Relaxed structures: W2Rh3Co3

In W2Rh3Co3, every Rh atom was replaced by Ni, Cu or Ir. Each began in the structure of W2Rh3Co3, and the atoms and the lattice relaxed within its symmetry.

W2Ni3Co3 (Amm2), relaxed in LDA (SIESTA):
{"group": "Amm2", "cell": {"a": 4.079, "b": 5.01, "c": 8.647}, "sites": [["Co", "2a", 0, 0, 0.8357], ["Co", "4e", 0.5, 0.2438, 0.9174], ["Ni", "2b", 0.5, 0, 0.1636], ["Ni", "4d", 0, 0.2442, 0.0819], ["W", "2a", 0, 0, 0.3353], ["W", "2b", 0.5, 0, 0.6668]]}

W2Cu3Co3 (Amm2), relaxed in LDA (SIESTA):
{"group": "Amm2", "cell": {"a": 4.137, "b": 5.15, "c": 8.641}, "sites": [["Co", "2a", 0, 0, 0.8247], ["Co", "4e", 0.5, 0.2448, 0.417], ["Cu", "2b", 0.5, 0, 0.1607], ["Cu", "4d", 0, 0.2318, 0.0829], ["W", "2a", 0, 0, 0.3442], ["W", "2b", 0.5, 0, 0.6708]]}

W2Ir3Co3 (Amm2), spin-polarized, relaxed in TPSS (VASP) (doubtful):
{"group": "Amm2", "cell": {"a": 4.275, "b": 5.37, "c": 9.145}, "sites": [["Co", "2a", 0, 0, 0.835], ["Co", "4e", 0.5, 0.2439, 0.9141], ["Ir", "2b", 0.5, 0, 0.1664], ["Ir", "4d", 0, 0.2485, 0.0788], ["W", "2a", 0, 0, 0.3387], ["W", "2b", 0.5, 0, 0.6741]]}

W2Ir3Co3 (Amm2), spin-polarized, relaxed in LDA (SIESTA) (doubtful):
{"group": "Amm2", "cell": {"a": 4.211, "b": 5.315, "c": 9.065}, "sites": [["Co", "2a", 0, 0, 0.8359], ["Co", "4e", 0.5, 0.2433, 0.9139], ["Ir", "2b", 0.5, 0, 0.1656], ["Ir", "4d", 0, 0.2482, 0.078], ["W", "2a", 0, 0, 0.3382], ["W", "2b", 0.5, 0, 0.6764]]}

W2Ni3Co3 (Amm2), held on the lattice of W2Rh3Co3, spin-polarized, relaxed in PBEsol (VASP):
{"group": "Amm2", "cell": {"a": 4.21, "b": 5.295, "c": 9.087}, "sites": [["Co", "2a", 0, 0, 0.8333], ["Co", "4e", 0.5, 0.2476, 0.9154], ["Ni", "2b", 0.5, 0, 0.165], ["Ni", "4d", 0, 0.2472, 0.0827], ["W", "2a", 0, 0, 0.3361], ["W", "2b", 0.5, 0, 0.6693]]}

W2Ni3Co3 (Amm2), held on the lattice of W2Rh3Co3, spin-polarized, relaxed in LDA (SIESTA):
{"group": "Amm2", "cell": {"a": 4.176, "b": 5.262, "c": 9.038}, "sites": [["Co", "2a", 0, 0, 0.8334], ["Co", "4e", 0.5, 0.2473, 0.9158], ["Ni", "2b", 0.5, 0, 0.165], ["Ni", "4d", 0, 0.2467, 0.0827], ["W", "2a", 0, 0, 0.336], ["W", "2b", 0.5, 0, 0.6687]]}
